Relaxed structures: PtNiSi2

A uniaxial stress strained PtNiSi2 along [010]. Positive strain is tensile. Indices refer to the conventional cell of the ordered crystal (Pmn21). The atoms and the rest of the lattice relaxed, so that the only stress is the imposed one.

PtNiSi2 (Pmn21), -1% uniaxial strain along [010], relaxed in PBEsol (VASP):
{"group": "Pmn2_1", "cell": {"a": 3.497, "b": 5.306, "c": 5.782}, "sites": [["Ni", "2a", 0, 0.7459, 0.1927], ["Pt", "2a", 0, 0.2415, 0.3143], ["Si", "2a", 0, 0.0791, 0.9115], ["Si", "2a", 0, 0.5724, 0.5816]]}

PtNiSi2 (Pmn21), -0.5% uniaxial strain along [010], relaxed in PBEsol (VASP):
{"group": "Pmn2_1", "cell": {"a": 3.485, "b": 5.333, "c": 5.78}, "sites": [["Ni", "2a", 0, 0.7461, 0.1928], ["Pt", "2a", 0, 0.2416, 0.3145], ["Si", "2a", 0, 0.0788, 0.912], ["Si", "2a", 0, 0.5725, 0.5807]]}

PtNiSi2 (Pmn21), +0.5% uniaxial strain along [010], relaxed in PBEsol (VASP):
{"group": "Pmn2_1", "cell": {"a": 3.466, "b": 5.386, "c": 5.77}, "sites": [["Ni", "2a", 0, 0.7467, 0.193], ["Pt", "2a", 0, 0.2419, 0.3151], ["Si", "2a", 0, 0.0782, 0.9128], ["Si", "2a", 0, 0.5728, 0.5792]]}

PtNiSi2 (Pmn21), +1% uniaxial strain along [010], relaxed in PBEsol (VASP):
{"group": "Pmn2_1", "cell": {"a": 3.456, "b": 5.413, "c": 5.768}, "sites": [["Ni", "2a", 0, 0.747, 0.1931], ["Pt", "2a", 0, 0.2421, 0.3153], ["Si", "2a", 0, 0.0779, 0.9132], ["Si", "2a", 0, 0.573, 0.5783]]}

PtNiSi2 (Pmn21), +1% uniaxial strain along [010], other dimensions held, relaxed in PBEsol (VASP):
{"group": "Pmn2_1", "cell": {"a": 3.475, "b": 5.413, "c": 5.776}, "sites": [["Ni", "2a", 0, 0.7475, 0.1934], ["Pt", "2a", 0, 0.2426, 0.3149], ["Si", "2a", 0, 0.0773, 0.9128], ["Si", "2a", 0, 0.5729, 0.579]]}
